K2OsI5Br (I4mm)

K2OsI5Br was derived from K2OsCl5Br (I4mm; itself made from K2OsCl6 by substitution) by replacing Cl by I.

Structure relaxed by PBE in the program GPAW. Also run on that structure: r2SCAN (VASP). Relaxed separately: the machine-learned potential SevenNet-l3i5.

Computing times, on virtual CPUs of a shared server
Method | k-points | One run
PBE (GPAW) | 6×6×6 | 4.7 min on 8 CPUs
r2SCAN (VASP) | 6×6×6 | not given
HSE06 (VASP) | 3×3×3 | not given
SevenNet-l3i5 | n/a | under 1 s on 1 CPU
One run is the wall time to compute the 9-atom cell from scratch, at fixed geometry with those k-points, plus any analysis of its bands, orbitals and charges, which differs between methods.

A machine-learned potential finds that this structure, once disturbed, distorts and gains at least 13 meV per atom. The density of states is a broadened average over interpolated bands, and can be 20% or more from the value at the Fermi level itself. PBE often misses the gap of magnetic compounds like this one. The formation energy's elemental references include the Br2 molecule and the I2 molecule. The spins were started parallel, and another order may lie lower.

Tetragonal, I4mm (No. 107), with a = 8.121 Å, c = 10.833 Å
I 8c (0.237, 0.237, 0.0022), 2a (0, 0, 0.7546)
K 4b (0, 1/2, 0.2503)
Br 2a (0, 0, 0.2340)
Os 2a (0, 0, 0.0021)

Property | Method and value
Formation energy (eV/atom) | PBE gives −0.747, SevenNet-l3i5 gives −0.744
Spin moment per atom (μB) | PBE gives 0.22, r2SCAN gives 0.22
Volume per atom (Å³) | PBE gives 39.70, SevenNet-l3i5 gives 39.28
Density of states at E_F (states/eV per atom) | PBE gives 0.57, r2SCAN gives 0.26

It has no band gap in PBE, and the states at the Fermi level are mainly Os d. Local-orbital RPBE in the program SIESTA disagrees on the volume per atom, giving 43.30 Å³.

At 0 K, SevenNet-l3i5 finds it unstable, with imaginary vibration at the zone centre (down to 27i cm⁻¹).